Relaxed structures: La2Zn4SnGe3

One point defect at a time was put into La2Zn4SnGe3: Zn vacancy (site 3 of 3); La vacancy; B interstitial. The perfect cell has 30 atoms. Its lattice was held, and the atoms relaxed.

La2Zn4SnGe3 (P-4m2), relaxed in r2SCAN:
{"group": "P-4m2", "cell": {"a": 4.529, "c": 10.134}, "sites": [["Ge", "1d", 0, 0, 0.5], ["Ge", "2g", 0, 0.5, 0.1247], ["La", "2g", 0, 0.5, 0.7563], ["Sn", "1c", 0.5, 0.5, 0.5], ["Zn", "1a", 0, 0, 0], ["Zn", "1b", 0.5, 0.5, 0], ["Zn", "2g", 0, 0.5, 0.3642]]}

La2Zn4SnGe3 (P-4m2), relaxed in PBEsol:
{"group": "P-4m2", "cell": {"a": 4.461, "c": 10.13}, "sites": [["Ge", "1d", 0, 0, 0.5], ["Ge", "2g", 0, 0.5, 0.1251], ["La", "2g", 0, 0.5, 0.7562], ["Sn", "1c", 0.5, 0.5, 0.5], ["Zn", "1a", 0, 0, 0], ["Zn", "1b", 0.5, 0.5, 0], ["Zn", "2g", 0, 0.5, 0.3627]]}

A neutral Zn vacancy (site 3 of 3) in La2Zn4SnGe3 (P-4m2), 30-atom cell, relaxed in r2SCAN:
29
Lattice="4.5287 4.5287 0 -9.0575 4.5287 0 0 0 10.1339" pbc="T T T"
Zn -2.264 6.793 0.009
Ge -6.793 4.522 1.297
Ge -2.265 4.536 1.297
Ge 2.264 4.529 1.266
La 0 2.264 2.425
La -4.575 6.819 2.538
La 0.046 6.767 2.538
Zn -2.256 4.473 3.733
Zn 2.264 4.529 3.686
Zn -6.801 4.584 3.733
Ge -4.529 4.529 5.05
Ge 0.051 4.512 5.091
Ge 4.477 4.545 5.091
Sn -2.264 6.793 5.073
Sn -1.953 2.229 5.195
Sn 1.953 2.3 5.195
Zn -4.428 2.283 6.376
Zn -4.63 6.775 6.376
La -6.844 4.533 7.638
La -2.213 4.525 7.638
La 2.264 4.529 7.693
Ge 0 2.264 8.628
Ge -4.515 2.257 8.836
Ge -4.543 6.801 8.836
Zn 0.005 0.062 10.115
Zn 2.201 2.247 10.111
Zn -2.201 2.281 10.111
Zn -4.529 4.529 10.131
Zn -0.005 4.467 10.115

A neutral Zn vacancy (site 3 of 3) in La2Zn4SnGe3 (P-4m2), 30-atom cell, relaxed in PBEsol:
29
Lattice="4.4607 4.4607 0 -8.9214 4.4607 0 0 0 10.1299" pbc="T T T"
Zn -4.461 4.461 0.005
Zn -2.23 6.691 0.016
Ge -6.7 4.462 1.298
Ge -2.222 4.459 1.298
Ge 2.23 4.461 1.271
La 0 2.23 2.452
La -4.502 6.715 2.52
La 0.041 6.668 2.52
Zn -2.22 4.395 3.721
Zn -6.701 4.526 3.721
Zn 2.23 4.461 3.689
Ge -4.461 4.461 5.043
Ge 0.044 4.466 5.102
Ge 4.416 4.456 5.102
Sn -2.23 6.691 5.068
Sn -1.903 2.204 5.225
Sn 1.903 2.257 5.225
Zn -4.358 2.26 6.394
Zn -4.564 6.661 6.394
La -6.718 4.442 7.652
La -2.203 4.48 7.652
La 2.23 4.461 7.692
Ge 0 2.23 8.513
Ge -4.481 6.707 8.842
Ge 0.02 6.675 8.842
Zn 0.001 0.093 10.094
Zn -2.138 2.242 10.091
Zn 2.138 2.219 10.091
Zn -0.001 4.368 10.094

A neutral La vacancy in La2Zn4SnGe3 (P-4m2), 30-atom cell, relaxed in r2SCAN:
29
Lattice="4.5287 4.5287 0 -9.0575 4.5287 0 0 0 10.1339" pbc="T T T"
Zn 0.004 0.15 0.099
Zn -2.111 2.27 0.098
Zn 2.111 2.258 0.098
Zn -0.004 4.378 0.099
Ge 2.264 4.529 1.244
Ge -6.768 4.5 1.251
Ge -2.289 4.557 1.251
La -4.502 2.259 2.404
La -4.555 6.798 2.404
Zn 2.264 4.529 3.628
Zn -6.872 4.538 3.655
Zn -2.186 4.52 3.655
Sn -2.249 2.264 5.01
Sn 2.249 2.265 5.01
Ge -4.529 4.529 5.067
Ge 0.019 4.568 5.064
Sn -2.264 6.793 5.085
Ge -4.548 9.019 5.064
Zn 0 2.264 6.392
Zn -4.494 2.263 6.476
Zn -4.564 6.794 6.476
La -6.805 4.536 7.697
La -2.252 4.522 7.697
La 2.264 4.529 7.722
Ge 0 2.264 8.767
Ge 0.053 6.747 8.894
Ge -4.581 6.839 8.894
Zn -4.529 4.529 10.101
Zn -2.264 6.793 10.101

A neutral La vacancy in La2Zn4SnGe3 (P-4m2), 30-atom cell, relaxed in PBEsol:
29
Lattice="4.4607 4.4607 0 -8.9214 4.4607 0 0 0 10.1299" pbc="T T T"
Zn 0.007 0.125 0.081
Zn -2.102 2.239 0.081
Zn 2.102 2.222 0.081
Zn -0.007 4.336 0.081
Ge 2.23 4.461 1.248
Ge -6.667 4.434 1.26
Ge -2.254 4.487 1.26
La -4.447 2.234 2.407
La -4.474 6.687 2.407
Zn -6.758 4.465 3.649
Zn -2.164 4.457 3.649
Zn 2.23 4.461 3.618
Sn -2.219 2.23 5.014
Sn 2.219 2.231 5.014
Ge -4.461 4.461 5.064
Ge 0.017 4.498 5.067
Sn -2.23 6.691 5.087
Ge -4.478 8.884 5.067
Zn 0 2.23 6.406
Zn -4.428 2.232 6.486
Zn -4.493 6.689 6.486
La -6.702 4.467 7.694
La -2.22 4.454 7.694
La 2.23 4.461 7.716
Ge 0 2.23 8.766
Ge 0.053 6.643 8.887
Ge -4.514 6.739 8.887
Zn -4.461 4.461 10.098
Zn -2.23 6.691 10.098

A neutral B interstitial in La2Zn4SnGe3 (P-4m2), 30-atom cell, relaxed in r2SCAN:
31
Lattice="4.5287 4.5287 0 -9.0575 4.5287 0 0 0 10.1339" pbc="T T T"
Zn -2.238 2.343 0.024
Zn 0.017 4.589 0.027
Zn 1.986 2.542 0.107
Zn -0.124 0.313 0.179
Ge -6.102 3.926 1.125
Ge -2.106 4.451 1.445
Ge 2.194 4.708 1.368
B -7.475 5.388 1.35
La -4.723 6.661 2.176
La -0.04 2.429 2.685
La 0.115 6.708 2.705
Zn -7.107 4.619 3.334
Zn 2.369 4.466 3.782
Zn -2.338 4.682 3.859
Sn -2.227 2.272 5.115
Ge -9.035 4.535 5.149
Ge -4.59 4.646 5.096
Ge 0.076 4.597 5.104
Sn -6.633 6.679 5.11
Sn -2.355 7.075 5.066
Zn -4.553 2.354 6.348
Zn 0.117 2.315 6.367
Zn -4.474 6.834 6.678
La -2.134 4.569 7.435
La 2.299 4.586 7.653
La -6.756 4.586 8.242
Ge -4.415 2.229 8.734
Ge -0.087 2.419 8.745
Ge -4.566 6.933 9.098
Zn -4.063 4.461 10.012
Zn -2.14 6.431 10.046

A neutral B interstitial in La2Zn4SnGe3 (P-4m2), 30-atom cell, relaxed in PBEsol:
31
Lattice="4.4607 4.4607 0 -8.9214 4.4607 0 0 0 10.1299" pbc="T T T"
Zn -2.2 2.324 0.03
Zn 0 4.507 0.034
Zn 1.972 2.489 0.104
Zn -0.091 0.304 0.184
Ge -6.013 3.868 1.09
Ge 2.165 4.641 1.362
B -7.356 5.328 1.391
Ge -2.092 4.396 1.47
La -4.629 6.575 2.187
La -0.053 2.407 2.685
La 0.124 6.6 2.676
Zn -6.97 4.551 3.34
Zn 2.338 4.401 3.753
Zn -2.293 4.595 3.868
Sn -2.202 2.219 5.123
Ge 0.08 4.529 5.105
Ge -4.534 4.557 5.085
Sn -6.539 6.597 5.107
Sn -2.321 6.956 5.056
Ge 0.016 0.017 5.162
Zn -4.493 2.308 6.371
Zn 0.113 2.292 6.385
Zn -4.408 6.722 6.693
La -2.11 4.489 7.44
La 2.269 4.519 7.688
La -6.652 4.509 8.127
Ge -4.361 2.201 8.746
Ge -0.076 2.364 8.751
Ge -4.523 6.846 9.103
Zn -3.996 4.42 9.979
Zn -2.13 6.322 10.015
